Relaxed structures: Ca2MnI6

In Ca2MnI6, every Ca atom was replaced by Zn, Sr, Cd or Pb. Each began in the structure of Ca2MnI6, and the atoms and the lattice relaxed within its symmetry.

Ca2MnI6 (P-31m), spin-polarized, relaxed in LDA (SIESTA):
{"group": "P-31m", "cell": {"a": 7.33, "c": 6.702}, "sites": [["Ca", "2c", "1/3", "2/3", 0], ["I", "6k", 0, 0.3132, 0.2566], ["Mn", "1a", 0, 0, 0]]}

Zn2MnI6 (P-31m), spin-polarized, relaxed in rVV10 (our DFT code):
{"group": "P-31m", "cell": {"a": 7.139, "c": 6.726}, "sites": [["I", "6k", 0, 0.3351, 0.2464], ["Mn", "1a", 0, 0, 0], ["Zn", "2c", "1/3", "2/3", 0]]}

Sr2MnI6 (P-31m), spin-polarized, relaxed in rVV10 (our DFT code):
{"group": "P-31m", "cell": {"a": 7.894, "c": 6.92}, "sites": [["I", "6k", 0, 0.3027, 0.256], ["Mn", "1a", 0, 0, 0], ["Sr", "2c", "1/3", "2/3", 0]]}

Cd2MnI6 (P-31m), spin-polarized, relaxed in rVV10 (our DFT code):
{"group": "P-31m", "cell": {"a": 7.383, "c": 6.787}, "sites": [["Cd", "2c", "1/3", "2/3", 0], ["I", "6k", 0, 0.3227, 0.2536], ["Mn", "1a", 0, 0, 0]]}

Pb2MnI6 (P-31m), spin-polarized, relaxed in rVV10 (our DFT code):
{"group": "P-31m", "cell": {"a": 7.795, "c": 6.881}, "sites": [["I", "6k", 0, 0.3032, 0.2599], ["Mn", "1a", 0, 0, 0], ["Pb", "2c", "1/3", "2/3", 0]]}

Pb2MnI6 (P-31m), spin-polarized, relaxed in LDA (SIESTA):
{"group": "P-31m", "cell": {"a": 7.573, "c": 6.677}, "sites": [["I", "6k", 0, 0.3002, 0.2609], ["Mn", "1a", 0, 0, 0], ["Pb", "2c", "1/3", "2/3", 0]]}

Cd2MnI6 (P-31m), held on the lattice of Ca2MnI6, spin-polarized, relaxed in r2SCAN+rVV10 (our DFT code):
{"group": "P-31m", "cell": {"a": 7.544, "c": 6.957}, "sites": [["Cd", "2c", "1/3", "2/3", 0], ["I", "6k", 0, 0.3253, 0.2368], ["Mn", "1a", 0, 0, 0]]}

Cd2MnI6 (P-31m), held on the lattice of Ca2MnI6, spin-polarized, relaxed in rVV10 (our DFT code):
{"group": "P-31m", "cell": {"a": 7.574, "c": 6.883}, "sites": [["Cd", "2c", "1/3", "2/3", 0], ["I", "6k", 0, 0.3226, 0.2454], ["Mn", "1a", 0, 0, 0]]}
